Crystal record: Zn2PbS3 (P-3m1)

This crystal was modelled from Mg2PbS3 (P-3m1) by replacing Mg by Zn.

Structure relaxed by r2SCAN in the program VASP. Also run on that structure: the hybrid HSE06 (VASP). Relaxed separately: PBEsol (GPAW).

Computing times, on virtual CPUs of a shared Intel Xeon server
Method | k-points | One run
r2SCAN (VASP) | 11×11×4 | not given
PBEsol (GPAW) | 11×11×4 | 3.9 min on 2 CPUs
SCAN (VASP) | 11×11×4 | not given
HSE06 (VASP) | 10×10×4 | not given
RPA@r2SCAN (VASP) | n/a | not given
One run is the wall time to compute the 6-atom cell from scratch, at fixed geometry with those k-points, plus any analysis of its bands, orbitals and charges, which differs between methods. HSE06 (VASP) takes its exact exchange from every second k-point along each axis. The RPA's time for a cell covers about twenty starts of its program, on the primitive cell and several k-meshes, which count as one run.

A machine-learned potential finds that this structure, once disturbed, distorts and gains at least 216 meV per atom. Spin-orbit coupling is left out of the properties listed below, though the crystal holds Pb. The formation energy's elemental references include the S8 molecule.

The crystal is trigonal (P-3m1). Its primitive cell in POSCAR format:
Zn2PbS3
1.0
3.7502 0 0
-1.8751 3.2478 0
0 0 9.4885
Zn S Pb
2 3 1
Direct
0.3333 0.6667 0.3491
0.6667 0.3333 0.6509
0 0 0.5
0.3333 0.6667 0.7922
0.6667 0.3333 0.2078
0 0 0

Zn has 6 S at 2.55 to 2.60 Å; Pb has 6 S at 2.93 Å.

Property | Method and value
Band gap (eV) | r2SCAN gives 0.30, HSE06 gives 0.66, PBEsol gives 0.00
Formation energy (eV/atom) | r2SCAN gives −0.617, PBEsol gives −0.521
Volume per atom (Å³) | r2SCAN gives 19.26, PBEsol gives 18.64
Harmonic-mean electron mass (m_e) | r2SCAN gives 0.215
Harmonic-mean hole mass (m_e) | r2SCAN gives 0.41

In r2SCAN the valence edge is mainly S p; the conduction edge is mainly Zn s and Pb p.

At 0 K, the machine-learned potential MACE-MPA-0 finds it unstable, with imaginary vibration at the zone centre (down to 93i cm⁻¹). The RPA's numerical error is about 5 meV per atom in a crystal with a clear gap and 15 in one without, or at times three times that, so it doesn't resolve smaller differences. In RPA@r2SCAN (VASP), at the r2SCAN geometry, this crystal's formation energy from the elements is −0.725 eV/atom.